W2Al2S7O (Imm2)

This crystal was derived from WAlO4 (Cmmm) by replacing 87.5% of the O by S in an ordered pattern.

The geometry is from r2SCAN (our DFT code, 500 eV cutoff) under symmetry constraints. Values from PBEsol (our DFT code), the machine-learned potential PET-OMAD-S and the hybrid HSE06 (our DFT code) follow a separate relaxation.

Computing times, on virtual CPUs of a shared AMD EPYC server
Method | k-points | One run
r2SCAN (our DFT code) | 7×7×7 | 2.5 min on 1 CPU
PBEsol (our DFT code) | 7×7×7 | 82 s on 1 CPU
r2SCAN (our DFT code, second run) | 7×7×7 | 81 s on 1 CPU
HSE06 (our DFT code) | 7×7×7 | 2.2 min on 8 CPUs
HSE06 (VASP) | 6×6×6 | not given
PET-OMAD-S | n/a | under 1 s on 1 CPU
One run is the wall time to compute the 12-atom cell from scratch, at fixed geometry with those k-points, plus any analysis of its bands, orbitals and charges, which differs between methods. HSE06 (VASP) takes its exact exchange from every second k-point along each axis.

A machine-learned potential finds that this structure, once disturbed, distorts and gains at least 125 meV per atom. The formation energy's elemental references include the S8 molecule. The density of states is a broadened average over interpolated bands, and can be 20% or more from the value at the Fermi level itself.

Method | Formation energy (eV/atom) | Volume per atom (Å³) | Density of states within 0.4 eV of E_F (states/eV per atom)
r2SCAN | −0.903 | 18.64 | 0.24
PBEsol | −0.814 | 17.40 | 0.32
PET-OMAD-S | n/a | 17.23 | n/a
HSE06 | −0.779 | 18.69 | n/a

It has no band gap in r2SCAN, and the states at the Fermi level are mainly W d and S p.

At 0 K, r2SCAN finds it unstable, with imaginary vibration at the zone centre (down to 250i cm⁻¹).

The crystal is orthorhombic (Imm2). Its primitive cell in extended XYZ format, in Å:
12
Lattice="4.0728 -4.1738 3.2893 4.0728 4.1738 3.2893 -4.0728 -4.1738 3.2893" pbc="T T T"
S 1.637 0 1.645
S 1.554 0 4.934
S 2.43 -4.174 8.223
S 4.242 -1.641 6.593
S 0.17 -5.815 6.564
S 0.17 -2.533 3.303
S 0.17 -2.533 6.564
O 2.935 -4.174 4.934
Al 3.795 -4.174 3.421
Al 3.795 -4.174 6.447
W -0.259 -4.174 4.934
W 3.797 0 4.934